Crystal record: AgCrGeO4 (P6222)

The starting structure is that of LiAlSiO4 (P6222), with Al replaced by Cr, Li replaced by Ag, and Si replaced by Ge.

Method
VASP relaxed the atoms and the lattice in PBE+U, with PBE PAW potentials (O, Cr_pv, Ge_d, Ag), a 520 eV cutoff, Gaussian smearing of 0.05 eV, U = 3.7 eV on Cr d and 4×4×3 k-points along the computed cell's own vectors. r2SCAN was run once at that geometry, with no U, from the same starting spins. Its potential for Cr has the 3p shell in the core. The spins are collinear and spin–orbit coupling is left out, so no moment has an orbital part. An atom's moment is the part within a sphere round it, so the atoms' moments needn't add up to the cell's. In a test, such moments on V to Ni lay typically 0.2 to 0.4 μB from measured ordered moments. In a test, a search of spin orders like the one below ended with antiparallel spins for three in four known antiferromagnets, and with parallel ones for seven in eight ferromagnets.

Computing times, on virtual CPUs of a shared server
Method | k-points | Work | Runs | Total CPU time
PBE+U (VASP) | 4×4×3 | 1 cell of 21 atoms, relaxed | 3 | 52 min
r2SCAN (VASP) | 4×4×3 | 1 cell of 21 atoms, fixed geometry | 1 | 32 min
A total includes any relaxation, mostly from another method's geometry, and further runs for band edges, spin states, other properties or references, whose cells and meshes can differ.

A machine-learned potential finds that the relaxed structure, once disturbed, distorts and gains about 50 meV per atom or more. The atoms moved far, or the cell changed much in shape, as it relaxed. So its bonds may not be those of the starting structure. The PBE+U formation energy is against the pure elements, each relaxed by the same method but with no U on Cr. It includes the fitted corrections of Wang et al. (2021) that the Materials Project uses: −0.687 eV for each O and −1.999 eV for each Cr. In a test on known compounds, such values lay typically 0.05 eV per atom from measured enthalpies, and over 0.18 in one case of ten. It doesn't show whether the crystal is stable against other compounds.

Structure
The crystal is hexagonal, P6222 (No. 180), with a = 6.324 Å, c = 9.184 Å. These and the sites are of the conventional cell, and the computed one has 21 atoms.

Element | Site | Position | Spin moment in PBE+U (μB) | Spin moment in r2SCAN (μB)
O | 12k | 0.1776, 0.4109, 0.2712 | −0.02 | −0.02
Cr | 3c | 1/2, 0, 0 | 2.93 | 2.87
Ge | 3d | 0, 1/2, 0.1667 | 0.02 | 0.03
Ag | 3b | 0, 0, 0.1667 | 0.00 | 0.00

Results
Property | Method and value
Net spin moment of the 21-atom cell | PBE+U gives 9.00 μB, r2SCAN gives 9.01 μB
Formation energy | PBE+U gives −1.578 eV/atom
Volume | PBE+U gives 15.15 Å³ per atom

In PBE+U the state given has parallel spins, and a gap at the computed k-points. Its spins started with sizes of 4 μB on Cr. The crystal was first relaxed from a start with parallel spins, and one other pattern of signs was then tried at that geometry. The first state is the one given. The other had antiparallel spins that don't cancel, with a net moment of 3.00 μB for this cell, and lay within 1 meV per atom of Cr of it, above or below. So small a difference leaves the true order open. The relaxation kept the symmetry of the atoms and their starting spins. Any distortions of under 0.02 Å were then averaged out.